Crystal record: Ru4IrCo (P3m1)

The starting structure is that of Ru (P6_3/mmc), with 1/6 of the Ru replaced by Co and 1/6 of the Ru replaced by Ir in one ordered arrangement.

Method
VASP relaxed the cell in PBEsol, with PBE PAW potentials (Co, Ru_pv, Ir), a 450 eV cutoff, Gaussian smearing of 0.1 eV. A copy was also relaxed with the machine-learned potential MACE-MPA-0.

Computing times, on virtual CPUs of a shared Intel Xeon server
Method | k-points | One run
PBEsol (VASP) | 15×15×3 | not given
MS-PBEl (VASP) | 15×15×3 | not given
r2SCAN (Quantum ESPRESSO) | 15×15×3 | 14 min on 16 CPUs
MACE-MPA-0 | n/a | under 1 s on 1 CPU
PBEsol+DMFT (w2dynamics) | 22×22×4 | not given
One run is the wall time to compute the 6-atom cell from scratch, at fixed geometry with those k-points, plus any analysis of its bands, orbitals and charges, which differs between methods. DMFT's k-points and times are for primitive cells, which can have fewer atoms, and one run covers its bands and all the iterations of its loop.

The anisotropy is the energy with the spins across an axis, as a mean over such directions, less that with them along it. Here that axis is the crystal's main axis of symmetry. It is the spin-orbit part alone, with no dipolar or shape energy, for a perfectly ordered crystal at 0 K, from the magnetic force theorem on a finer k-mesh than the one listed (in the first method, 28×28×5). In tests on 17 metals, PBEsol gave the measured sign for 16, but came within a factor of two for only 10. Bulk Ru4IrCo was computed with parallel spins. At its relaxed geometry under PBEsol, the lower of two antiparallel starts ends within 15 meV per magnetic atom, so the true order is left open.

Properties
Property | PBEsol | MACE-MPA-0
Formation energy (eV/atom) | 0.020 | 0.035
Spin moment per atom (μB) | 0.20 | n/a
Volume per atom (Å³) | 13.01 | 13.50
Magnetocrystalline anisotropy (positive for an easy axis), in meV/atom | −0.056 | n/a

It has no band gap in PBEsol, and the states at the Fermi level are mainly Ru d and Co d. Dynamical mean-field theory (PBEsol+DMFT in w2dynamics; U = 7.3 eV and J = 0.88 eV on Co d; U = 4.7 eV and J = 0.62 eV on Ru d) describes the paramagnet at 600 K. Such results depend on U and J. The paramagnet is a Fermi liquid. It has a mass enhancement of 1.5 and no large unscreened d moment.

Stability
At 0 K, MACE-MPA-0 finds no imaginary vibration at the zone centre.

Structure
The crystal is trigonal (P3m1). Its primitive cell in POSCAR format:
Ru4IrCo
1.0
2.6789 0 0
-1.3395 2.32 0
0 0 12.5622
Co Ru Ir
1 4 1
Direct
0.3333 0.6667 0.0859
0.6667 0.3333 0.2445
0.3333 0.6667 0.4126
0.6667 0.3333 0.5827
0.3333 0.6667 0.751
0.6667 0.3333 0.9233